Zr3Pd3GeSi2 (Imm2)

This crystal was derived from Ti3Pt3GeSi2 (Imm2; itself made from TiPtSi by substitution) by replacing Pt by Pd, then replacing Ti by Zr.

Structure relaxed by r2SCAN in the program VASP. Also run on that structure: the hybrid HSE06 (VASP). Relaxed separately: PBEsol (VASP) and the machine-learned potential SevenNet-l3i5.

Computing times, on virtual CPUs of a shared Intel Xeon server
Method | k-points | One run
r2SCAN (VASP) | 7×7×7 | not given
PBEsol (VASP) | 7×7×7 | not given
GLLB-SC (GPAW) | 7×7×7 | 9.4 min on 2 CPUs
HSE06 (VASP) | 4×4×4 | not given
SevenNet-l3i5 | n/a | under 1 s on 1 CPU
PBEsol+DMFT (w2dynamics) | 8×8×8 | not given
One run is the wall time to compute the 9-atom cell from scratch, at fixed geometry with those k-points, plus any analysis of its bands, orbitals and charges, which differs between methods. DMFT's k-points and times are for primitive cells, which can have fewer atoms, and one run covers its bands and all the iterations of its loop.

Optical values are for the mean permittivity over polarisations, from direct transitions, broadened by 0.1 eV or more, and lack excitons, local fields and phonons. They have a k-mesh of their own (10×10×10), which can leave them a few per cent off. For HSE06 they come from the transitions of r2SCAN, all moved by the difference between the direct gaps, which can jump by a few tenths of an eV where that gap changes its k-point or its bands. The onset of absorption is not the band gap. In tests on known crystals, it was typically 23% too low in PBEsol and 8% too low in r2SCAN, but 9% too high with the hybrid HSE06.

The crystal is orthorhombic (Imm2). Its primitive cell in fractional coordinates:
a, b, c = 4.31, 6.096, 7.466 Å; α, β, γ = 65.9°, 106.78°, 90°
Si 0.167 0.8334 0.3339
Si 0.833 0.1673 0.6661
Zr 0.8338 0.6676 0.6676
Zr 0.1662 0.3352 0.3324
Zr 0.5 0.9972 0
Ge 0.5 0.4995 0
Pd 0.6694 0.5843 0.3387
Pd 0 0.2424 0
Pd 0.3306 0.923 0.6613

Band gap (eV): r2SCAN gives 0.82, HSE06 gives 0.96, PBEsol gives 0.75
Formation energy (eV/atom): r2SCAN gives −0.853, PBEsol gives −0.826, SevenNet-l3i5 gives −0.766
Volume per atom (Å³): r2SCAN gives 18.88, PBEsol gives 18.49, SevenNet-l3i5 gives 19.24
Onset of strong absorption (10 per μm), in eV: r2SCAN gives 1.69, HSE06 gives 1.87, PBEsol gives 1.51
Reflectance at 589 nm (%): r2SCAN gives 49.9, HSE06 gives 50.9, PBEsol gives 52.5
Refractive index at 589 nm: r2SCAN gives 5.11, HSE06 gives 5.64, PBEsol gives 5.34

In r2SCAN the gap is indirect; the valence edge is mainly Zr d and Pd p; the conduction edge is mainly Pd d and Zr d. Dynamical mean-field theory (PBEsol+DMFT in w2dynamics; U = 5.1 eV and J = 0.7 eV on Pd d) describes the paramagnet at 600 K. Such results depend on U and J, and a gap is typically 0.6 eV off. The paramagnet is an insulator, whose states are 5% Pd d just below the gap and 16% just above. It has a gap of about 0.6 eV and no large unscreened d moment.

At 0 K, SevenNet-l3i5 finds no imaginary vibration in a supercell of 36 atoms.